Relaxed structures: ZrFe4P2

One point defect at a time was put into ZrFe4P2: P vacancy; Fe vacancy; Fe-on-Zr antisite. The perfect cell has 28 atoms. Its lattice was held, and the atoms relaxed.

ZrFe4P2 (P42/mnm), spin-polarized, relaxed in r2SCAN:
{"group": "P4_2/mnm", "cell": {"a": 7.024, "c": 3.633}, "sites": [["Fe", "8i", 0.0896, 0.3402, 0.5], ["P", "4f", 0.211, 0.789, 0.5], ["Zr", "2a", 0, 0, 0]]}

A neutral P vacancy in ZrFe4P2 (P42/mnm), 28-atom cell, spin-polarized, relaxed in r2SCAN:
{"group": "Imm2", "cell": {"a": 7.267, "b": 9.934, "c": 9.934}, "sites": [["Fe", "4d", 0, 0.1945, 0.3757], ["Fe", "4d", 0, 0.2117, 0.6265], ["Fe", "4d", 0, 0.2816, 0.1245], ["Fe", "4d", 0, 0.2821, 0.8702], ["Fe", "8e", 0.2357, 0.1222, 0.219], ["Fe", "8e", 0.2432, 0.3728, 0.2853], ["P", "2a", 0, 0, 0.7138], ["P", "2b", 0, 0.5, 0.2089], ["P", "2b", 0, 0.5, 0.7851], ["P", "8e", 0.2475, 0.2872, 0.5004], ["Zr", "2a", 0, 0, 0.9963], ["Zr", "2b", 0, 0.5, 0.5027], ["Zr", "4c", 0.2424, 0.5, 0.0015]]}

A neutral P vacancy in ZrFe4P2 (P42/mnm), 28-atom cell, spin-polarized, relaxed in PBEsol:
{"group": "Imm2", "cell": {"a": 7.018, "b": 9.631, "c": 9.631}, "sites": [["Fe", "4d", 0, 0.1972, 0.3599], ["Fe", "4d", 0, 0.2133, 0.6282], ["Fe", "4d", 0, 0.2863, 0.1315], ["Fe", "4d", 0, 0.2903, 0.8658], ["Fe", "8e", 0.2478, 0.1276, 0.2123], ["Fe", "8e", 0.2495, 0.3674, 0.2901], ["P", "2a", 0, 0, 0.7255], ["P", "2b", 0, 0.5, 0.2223], ["P", "2b", 0, 0.5, 0.7822], ["P", "8e", 0.2498, 0.2782, 0.4992], ["Zr", "2a", 0, 0, 0.0113], ["Zr", "2b", 0, 0.5, 0.4992], ["Zr", "4c", 0.2494, 0, 0.5025]]}

A neutral Fe vacancy in ZrFe4P2 (P42/mnm), 28-atom cell, spin-polarized, relaxed in r2SCAN:
27
Lattice="0 0 7.2665 7.0242 0 3.6333 0 7.0242 3.6333" pbc="T T T"
Fe 0.64 2.447 1.696
Fe 2.383 0.613 1.874
Fe 4.09 1.176 3.633
P 1.926 2.076 3.633
Fe 1.104 4.176 3.633
Fe 2.383 0.613 5.392
P 5.567 1.507 5.419
Zr 3.513 3.523 5.426
P 1.469 5.447 5.511
Fe 0.64 2.447 5.57
Fe 4.192 1.085 7.267
P 2.109 2.029 7.267
Fe 5.994 2.849 7.267
P 5.01 4.91 7.267
Fe 2.868 5.813 7.267
P 1.469 5.447 9.022
Fe 4.647 6.412 8.987
P 5.567 1.507 9.114
Zr 3.513 3.523 9.107
Fe 6.378 4.638 9.137
Fe 5.889 2.953 10.9
P 4.964 5.095 10.9
Fe 2.841 5.966 10.9
Zr 0.044 7.003 10.9
Zr 7.014 7.001 10.9
Fe 6.378 4.638 12.663
Fe 4.647 6.412 12.813

A neutral Fe vacancy in ZrFe4P2 (P42/mnm), 28-atom cell, spin-polarized, relaxed in PBEsol:
27
Lattice="0 0 7.018 6.8105 0 3.509 0 6.8105 3.509" pbc="T T T"
Fe 2.341 0.55 1.739
Fe 0.56 2.349 1.751
Zr 0.014 0.011 3.509
Fe 3.96 1.046 3.509
P 1.918 1.896 3.509
Fe 1.079 3.946 3.509
Fe 2.341 0.55 5.279
P 5.311 1.492 5.268
Fe 0.56 2.349 5.267
Zr 3.403 3.405 5.267
P 1.499 5.273 5.312
Fe 3.927 1.051 7.018
P 1.878 2.016 7.018
Fe 5.724 2.84 7.018
P 4.885 4.915 7.018
Fe 2.815 5.754 7.018
P 1.499 5.273 8.724
P 5.311 1.492 8.768
Zr 3.403 3.405 8.769
Fe 6.26 4.477 8.755
Fe 4.467 6.264 8.778
Fe 5.766 2.858 10.527
P 4.925 4.912 10.527
Fe 2.858 5.741 10.527
Zr 0.042 6.806 10.527
Fe 6.26 4.477 12.299
Fe 4.467 6.264 12.276

A neutral Fe-on-Zr antisite in ZrFe4P2 (P42/mnm), 28-atom cell, spin-polarized, relaxed in r2SCAN:
{"group": "Immm", "cell": {"a": 7.267, "b": 9.934, "c": 9.934}, "sites": [["Fe", "2a", 0, 0, 0], ["Fe", "8l", 0, 0.1254, 0.2824], ["Fe", "8l", 0, 0.3745, 0.2153], ["Fe", "16o", 0.247, 0.2129, 0.1249], ["P", "4g", 0, 0.2924, 0], ["P", "4h", 0, 0.2126, 0.5], ["P", "8m", 0.2495, 0.5, 0.2886], ["Zr", "2b", 0, 0.5, 0.5], ["Zr", "4f", 0.2492, 0, 0.5]]}

A neutral Fe-on-Zr antisite in ZrFe4P2 (P42/mnm), 28-atom cell, spin-polarized, relaxed in PBEsol:
{"group": "Immm", "cell": {"a": 7.018, "b": 9.631, "c": 9.631}, "sites": [["Fe", "2a", 0, 0, 0], ["Fe", "8l", 0, 0.1308, 0.2882], ["Fe", "8l", 0, 0.3679, 0.2079], ["Fe", "16o", 0.2485, 0.2895, 0.3684], ["P", "4g", 0, 0.2639, 0], ["P", "4h", 0, 0.2199, 0.5], ["P", "8m", 0.2491, 0, 0.2182], ["Zr", "2b", 0, 0.5, 0.5], ["Zr", "4f", 0.2438, 0.5, 0]]}
